Crystal record: Ga2Al3Sb4P (Cm)

This crystal was built from Ga2Al3As5 (Cm; itself made from AlAs by substitution) by replacing As by Sb, then replacing 20% of the Sb by P in an ordered pattern.

How was it computed?
Structure relaxed by HSE06 in the program VASP. Relaxed separately: r2SCAN (VASP) and the machine-learned potential MACE-MPA-0.

Computing times, on virtual CPUs of a shared Intel Xeon server
Method | k-points | One run
HSE06 (VASP) | 3×3×3 | 5.8 min on 12 CPUs
r2SCAN (VASP) | 7×7×7 | 3 min on 8 CPUs
MACE-MPA-0 | n/a | under 1 s on 1 CPU
One run is the wall time to compute the 10-atom cell from scratch, at fixed geometry with those k-points, plus any analysis of its bands, orbitals and charges, which differs between methods. Semilocal runs correct the energies, forces and stresses of HSE06 (VASP) for a coarse k-mesh, and a single run's time leaves them out.

Spin-orbit coupling is left out of the properties listed below, though the crystal holds Sb. The formation energy's elemental references include orthorhombic P. The HSE06 k-mesh is coarse, which can put its gap about 0.1 eV off.

What does the calculation predict?
Property | HSE06 | r2SCAN | MACE-MPA-0
Band gap (eV) | 1.21 | 0.78 | n/a
Formation energy (eV/atom) | −0.304 | −0.288 | −0.211
Volume per atom (Å³) | 27.21 | 27.30 | 27.79
Bulk modulus (GPa) | n/a | n/a | 55

In HSE06 the gap is indirect; the valence edge is mainly Sb p. PBEsol in the program VASP disagrees on the band gap, giving 0.46 eV.

What is known of its stability?
At 0 K, MACE-MPA-0 finds no imaginary vibration in a supercell of 80 atoms. Its HSE06 energy of mixing from Ga2Al3Sb5 and Ga2Al3P5 in the Cm structure is +38 meV/atom.

Where are the atoms?
The crystal is monoclinic (Cm). Its primitive cell in fractional coordinates:
a, b, c = 4.262, 7.362, 9.502 Å; α, β, γ = 75.09°, 102.96°, 106.82°
Al 0.5965 0.817 0.376
Al 0.2044 0.6116 0.7972
Al 0.7829 0.3669 0.1988
Ga 0.012 0.0026 0.0214
Ga 0.4035 0.2019 0.6051
P 0.5982 0.0479 0.1484
Sb 0.1969 0.8564 0.5374
Sb 0.8045 0.6516 0.9575
Sb 0.396 0.4457 0.3464
Sb 0.0051 0.2484 0.7617